Orthorhombic TiTaMo from first principles

This crystal was built from TiWMo (Fmm2; itself made from Mo by substitution) by replacing W by Ta.

How was it computed?
PBEsol: plane-wave DFT (Quantum ESPRESSO), gave the structure
MACE-MPA-0: machine-learned potential, relaxed for itself

Computing times, on virtual CPUs of a shared server
Method | k-points | One run
PBEsol (Quantum ESPRESSO) | 14×14×14 | 2.1 min on 8 CPUs
SCAN (VASP) | 14×14×14 | not given
MACE-MPA-0 | n/a | under 1 s on 1 CPU
One run is the wall time to compute the 3-atom cell from scratch, at fixed geometry with those k-points, plus any analysis of its bands, orbitals and charges, which differs between methods.

The density of states is a broadened average over interpolated bands, and can be 20% or more from the value at the Fermi level itself. The Fermi velocity is from interpolated bands, which at times puts it 10 to 20% too low.

Where are the atoms?
The crystal is orthorhombic (Fmm2). Its primitive cell in POSCAR format:
TiTaMo
1.0
1.5929 2.3252 0
-1.5929 2.3252 0
1.5929 0 6.6008
Ti Mo Ta
1 1 1
Direct
0.9933 0.0067 0.0134
0.3354 0.6646 0.3293
0.6713 0.3287 0.6573

What is known of its stability?
At 0 K, MACE-MPA-0 finds no imaginary vibration in a supercell of 12 atoms.

What does the calculation predict?
Property | PBEsol | MACE-MPA-0
Formation energy (eV/atom) | −0.037 | −0.024
Volume per atom (Å³) | 16.30 | 16.92
Bulk modulus (GPa) | n/a | 157
Density of states at E_F (states/eV per atom) | 1.26 | n/a
Mean Fermi velocity (10⁵ m/s) | 3.5 | n/a

It has no band gap in PBEsol, and the states at the Fermi level are mainly Ti d and Ta d.